Computed properties of In2SeS (Pnma)

In2SeS was modelled from In2SeS (Pm; itself made from InSe by substitution) by rearranging the S and Se atoms into a pattern of space group Pnma.

How was it computed?
r2SCAN+D3(BJ): meta-GGA DFT (VASP), gave the structure
HSE06: hybrid DFT (VASP), at the r2SCAN+D3(BJ) geometry
rev-vdW-DF2: plane-wave DFT (VASP), relaxed for itself

Computing times, on virtual CPUs of a shared Intel Xeon server
Method | k-points | One run
r2SCAN+D3(BJ) (VASP) | 4×7×2 | not given
r2SCAN+D3(BJ) (GPAW) | 4×7×2 | 5.9 min on 8 CPUs
rev-vdW-DF2 (VASP) | 4×7×2 | not given
r2SCAN+rVV10 (VASP) | 4×7×2 | not given
HSE06 (VASP) | 2×4×1 | not given
One run is the wall time to compute the 16-atom cell from scratch, at fixed geometry with those k-points, plus any analysis of its bands, orbitals and charges, which differs between methods.

The formation energy's elemental references include the S8 molecule.

Where are the atoms?
data_In2SeS
_symmetry_space_group_name_H-M 'Pnma'
_symmetry_Int_Tables_number 62
_cell_length_a 16.754
_cell_length_b 3.944
_cell_length_c 6.829
_cell_angle_alpha 90
_cell_angle_beta 90
_cell_angle_gamma 90
loop_
_atom_site_label
_atom_site_fract_x
_atom_site_fract_y
_atom_site_fract_z
S1 0.0989 0.75 0.4103
Se1 0.0894 0.25 0.9111
In1 0.1661 0.25 0.5746
In2 0.1674 0.75 0.0802

What does the calculation predict?
Property | r2SCAN+D3(BJ) | HSE06 | rev-vdW-DF2
Band gap (eV) | 1.09 | 1.49 | 0.46
Formation energy (eV/atom) | −0.702 | n/a | −0.537
Volume per atom (Å³) | 28.20 | n/a | 28.51
Harmonic-mean electron mass (m_e) | 0.153 | n/a | 0.093
Harmonic-mean hole mass (m_e) | 0.30 | n/a | 0.16

In r2SCAN+D3(BJ) the gap is direct; the valence edge is mainly Se p and S p.

What is known of its stability?
At 0 K, the machine-learned potential PET-OMat-S+D3(BJ) finds no imaginary vibration in a supercell of 64 atoms.